Relaxed structures: YSc2AlN4

A uniaxial stress strained YSc2AlN4 along [010]. Positive strain is tensile. Indices refer to the conventional cell of the ordered crystal (P2/m). On the hexagonal axes of the simpler crystal in which Al and Y aren't told apart, [010] is of the type <11-20>. The atoms and the rest of the lattice relaxed, so that the only stress is the imposed one.

YSc2AlN4 (P2/m), -1.5% uniaxial strain along [010], relaxed in PBEsol (VASP):
{"group": "P2/m", "cell": {"a": 5.529, "b": 3.133, "c": 5.57, "beta": 110.17}, "sites": [["Al", "1a", 0, 0, 0], ["N", "2m", 0.2415, 0, 0.7353], ["N", "2n", 0.2284, 0.5, 0.2382], ["Sc", "1f", 0, 0.5, 0.5], ["Sc", "1g", 0.5, 0, 0.5], ["Y", "1e", 0.5, 0.5, 0]]}

YSc2AlN4 (P2/m), -3% uniaxial strain along [010], relaxed in PBEsol (VASP):
{"group": "P2/m", "cell": {"a": 5.553, "b": 3.085, "c": 5.598, "beta": 110.39}, "sites": [["Al", "1a", 0, 0, 0], ["N", "2m", 0.2436, 0, 0.7323], ["N", "2n", 0.2265, 0.5, 0.2355], ["Sc", "1f", 0, 0.5, 0.5], ["Sc", "1g", 0.5, 0, 0.5], ["Y", "1e", 0.5, 0.5, 0]]}

YSc2AlN4 (P2/m), -4.5% uniaxial strain along [010], relaxed in PBEsol (VASP):
{"group": "P2/m", "cell": {"a": 5.578, "b": 3.037, "c": 5.625, "beta": 110.57}, "sites": [["Al", "1a", 0, 0, 0], ["N", "2m", 0.2456, 0, 0.7295], ["N", "2n", 0.2249, 0.5, 0.233], ["Sc", "1f", 0, 0.5, 0.5], ["Sc", "1g", 0.5, 0, 0.5], ["Y", "1e", 0.5, 0.5, 0]]}

YSc2AlN4 (P2/m), -4.5% uniaxial strain along [010], other dimensions held, relaxed in PBEsol (VASP):
{"group": "P2/m", "cell": {"a": 5.505, "b": 3.037, "c": 5.544, "beta": 109.93}, "sites": [["Al", "1a", 0, 0, 0], ["N", "2m", 0.2418, 0, 0.7336], ["N", "2n", 0.2267, 0.5, 0.2359], ["Sc", "1f", 0, 0.5, 0.5], ["Sc", "1g", 0.5, 0, 0.5], ["Y", "1e", 0.5, 0.5, 0]]}
